Relaxed structures: NbWIr2

One point defect at a time was put into NbWIr2: Nb vacancy; W vacancy; Ir-on-W antisite. The perfect cell has 32 atoms. Its lattice was held, and the atoms relaxed.

NbWIr2 (Pmmm), relaxed in PBEsol:
{"group": "Pmmm", "cell": {"a": 2.787, "b": 3.891, "c": 5.577}, "sites": [["Ir", "2t", 0.5, 0.5, 0.2555], ["Nb", "1a", 0, 0, 0], ["W", "1c", 0, 0, 0.5]]}

A neutral Nb vacancy in NbWIr2 (Pmmm), 32-atom cell, relaxed in r2SCAN:
{"group": "Fmmm", "cell": {"a": 11.205, "b": 11.215, "c": 15.628}, "sites": [["Ir", "32p", 0.1238, 0.128, 0.1265], ["Ir", "32p", 0.1251, 0.1267, 0.3777], ["Nb", "4b", 0, 0, 0.5], ["Nb", "8d", 0.25, 0, 0.25], ["Nb", "8g", 0.23, 0, 0], ["Nb", "8i", 0, 0, 0.2495], ["W", "8c", 0, 0.25, 0.25], ["W", "8e", 0.25, 0.25, 0], ["W", "8f", 0.25, 0.25, 0.25], ["W", "8h", 0, 0.2416, 0]]}

A neutral Nb vacancy in NbWIr2 (Pmmm), 32-atom cell, relaxed in PBEsol:
{"group": "Fmmm", "cell": {"a": 11.15, "b": 11.153, "c": 15.564}, "sites": [["Ir", "32p", 0.1239, 0.1275, 0.1261], ["Ir", "32p", 0.1249, 0.1267, 0.377], ["Nb", "4b", 0, 0, 0.5], ["Nb", "8d", 0.25, 0, 0.25], ["Nb", "8g", 0.2338, 0, 0], ["Nb", "8i", 0, 0, 0.2493], ["W", "8c", 0, 0.25, 0.25], ["W", "8e", 0.25, 0.25, 0], ["W", "8f", 0.25, 0.25, 0.25], ["W", "8h", 0, 0.2437, 0]]}

A neutral W vacancy in NbWIr2 (Pmmm), 32-atom cell, relaxed in r2SCAN:
{"group": "Fmmm", "cell": {"a": 11.205, "b": 11.215, "c": 15.628}, "sites": [["Ir", "32p", 0.1238, 0.1214, 0.124], ["Ir", "32p", 0.1254, 0.1217, 0.3744], ["Nb", "8c", 0, 0.25, 0.25], ["Nb", "8e", 0.25, 0.25, 0], ["Nb", "8f", 0.25, 0.25, 0.25], ["Nb", "8h", 0, 0.2411, 0.5], ["W", "4a", 0, 0, 0], ["W", "8d", 0.25, 0, 0.25], ["W", "8g", 0.2489, 0, 0.5], ["W", "8i", 0, 0, 0.2527]]}

A neutral W vacancy in NbWIr2 (Pmmm), 32-atom cell, relaxed in PBEsol:
{"group": "Fmmm", "cell": {"a": 11.15, "b": 11.153, "c": 15.564}, "sites": [["Ir", "32p", 0.1238, 0.1217, 0.124], ["Ir", "32p", 0.1253, 0.122, 0.3743], ["Nb", "8c", 0, 0.25, 0.25], ["Nb", "8e", 0.25, 0.25, 0], ["Nb", "8f", 0.25, 0.25, 0.25], ["Nb", "8h", 0, 0.2417, 0.5], ["W", "4a", 0, 0, 0], ["W", "8d", 0.25, 0, 0.25], ["W", "8g", 0.2487, 0, 0.5], ["W", "8i", 0, 0, 0.2525]]}

A neutral Ir-on-W antisite in NbWIr2 (Pmmm), 32-atom cell, relaxed in r2SCAN:
{"group": "Fmmm", "cell": {"a": 11.205, "b": 11.215, "c": 15.628}, "sites": [["Ir", "4b", 0, 0, 0.5], ["Ir", "32p", 0.1244, 0.1212, 0.3749], ["Ir", "32p", 0.1247, 0.1218, 0.1243], ["Nb", "8c", 0, 0.25, 0.25], ["Nb", "8e", 0.25, 0.25, 0], ["Nb", "8f", 0.25, 0.25, 0.25], ["Nb", "8h", 0, 0.2469, 0.5], ["W", "4a", 0, 0, 0], ["W", "8d", 0.25, 0, 0.25], ["W", "8g", 0.2473, 0, 0.5], ["W", "8i", 0, 0, 0.2475]]}

A neutral Ir-on-W antisite in NbWIr2 (Pmmm), 32-atom cell, relaxed in PBEsol:
{"group": "Fmmm", "cell": {"a": 11.15, "b": 11.153, "c": 15.564}, "sites": [["Ir", "4b", 0, 0, 0.5], ["Ir", "32p", 0.1244, 0.1215, 0.3748], ["Ir", "32p", 0.1247, 0.1221, 0.1244], ["Nb", "8c", 0, 0.25, 0.25], ["Nb", "8e", 0.25, 0.25, 0], ["Nb", "8f", 0.25, 0.25, 0.25], ["Nb", "8h", 0, 0.247, 0.5], ["W", "4a", 0, 0, 0], ["W", "8d", 0.25, 0, 0.25], ["W", "8g", 0.2477, 0, 0.5], ["W", "8i", 0, 0, 0.2478]]}
